Relaxed structures: Sr2InVS6

In Sr2InVS6, every V atom was replaced by P, Nb or Sb. Each began in the structure of Sr2InVS6, and the atoms and the lattice relaxed within its symmetry.

Sr2InNbS6 (Pmm2), held on the lattice of Sr2InVS6, relaxed in PBEsol:
{"group": "Pmm2", "cell": {"a": 4.386, "b": 8.346, "c": 6.518}, "sites": [["In", "1b", 0, 0.5, 0.8691], ["Nb", "1a", 0, 0, 0.8388], ["S", "1a", 0, 0, 0.4487], ["S", "1b", 0, 0.5, 0.4992], ["S", "1c", 0.5, 0, 0.7273], ["S", "1d", 0.5, 0.5, 0.0529], ["S", "2g", 0, 0.2148, 0.0461], ["Sr", "2h", 0.5, 0.2456, 0.3759]]}
